Crystal record: NbWMo2Co12 (P-6m2)

NbWMo2Co12 was modelled from TaWMo2Co12 (P-6m2; itself made from TaMoCo6 by substitution) by replacing Ta by Nb.

How was it computed?
Structure relaxed by PBEsol in the program VASP. Also run on that structure: r2SCAN (VASP). Relaxed separately: the machine-learned potential PET-OMat-S.

Computing times, on virtual CPUs of a shared Intel Xeon server
Method | k-points | One run
PBEsol (VASP) | 7×7×4 | 2.2 min on 16 CPUs
r2SCAN (VASP) | 7×7×4 | 7.2 min on 16 CPUs
SCAN+rVV10 (VASP) | 7×7×4 | 11 min on 16 CPUs
PET-OMat-S | n/a | under 1 s on 1 CPU
One run is the wall time to compute the 16-atom cell from scratch, at fixed geometry with those k-points, plus any analysis of its bands, orbitals and charges, which differs between methods.

The density of states is a broadened average over interpolated bands, and can be 20% or more from the value at the Fermi level itself. The spins were started parallel, and another order may lie lower.

What does the calculation predict?
Property | PBEsol | PET-OMat-S | r2SCAN
Formation energy (eV/atom) | −0.149 | −0.102 | n/a
Spin moment per atom (μB) | 0.15 | n/a | 0.32
Volume per atom (Å³) | 11.17 | 11.62 | n/a
Bulk modulus (GPa) | n/a | 230 | n/a
Density of states within 0.4 eV of E_F (states/eV per atom) | 0.90 | n/a | 0.63

It has no band gap in PBEsol, and the states at the Fermi level are mainly Co d.

What is known of its stability?
At 0 K, PET-OMat-S finds no imaginary vibration in a supercell of 64 atoms.

Where are the atoms?
The crystal is hexagonal (P-6m2). Its primitive cell in POSCAR format:
NbWMo2Co12
1.0
5.051 0 0
-2.5255 4.3743 0
0 0 8.092
Co Mo Nb W
12 2 1 1
Direct
0.8405 0.1595 0.7471
0.8405 0.681 0.7471
0.319 0.1595 0.7471
0.1613 0.8387 0
0.1613 0.3226 0
0.6774 0.8387 0
0.8405 0.1595 0.2529
0.8405 0.681 0.2529
0.319 0.1595 0.2529
0.1624 0.8376 0.5
0.1624 0.3248 0.5
0.6752 0.8376 0.5
0.3333 0.6667 0.7517
0.3333 0.6667 0.2483
0.6667 0.3333 0
0.6667 0.3333 0.5